Relaxed structures: W2Mo2S3Se5

In W2Mo2S3Se5, every Mo atom was replaced by Ta or Re. Each began in the structure of W2Mo2S3Se5, and the atoms and the lattice relaxed within its symmetry.

W2Mo2S3Se5 (P3m1), relaxed in PBE+D3(BJ):
{"group": "P3m1", "cell": {"a": 3.228, "c": 25.051}, "sites": [["Mo", "1a", 0, 0, 0.1246], ["Mo", "1a", 0, 0, 0.6216], ["S", "1a", 0, 0, 0.3117], ["S", "1a", 0, 0, 0.4354], ["S", "1b", "1/3", "2/3", 0.0637], ["Se", "1a", 0, 0, 0.8098], ["Se", "1a", 0, 0, 0.9459], ["Se", "1b", "1/3", "2/3", 0.1926], ["Se", "1b", "1/3", "2/3", 0.5541], ["Se", "1b", "1/3", "2/3", 0.6892], ["W", "1b", "1/3", "2/3", 0.3735], ["W", "1b", "1/3", "2/3", 0.8778]]}
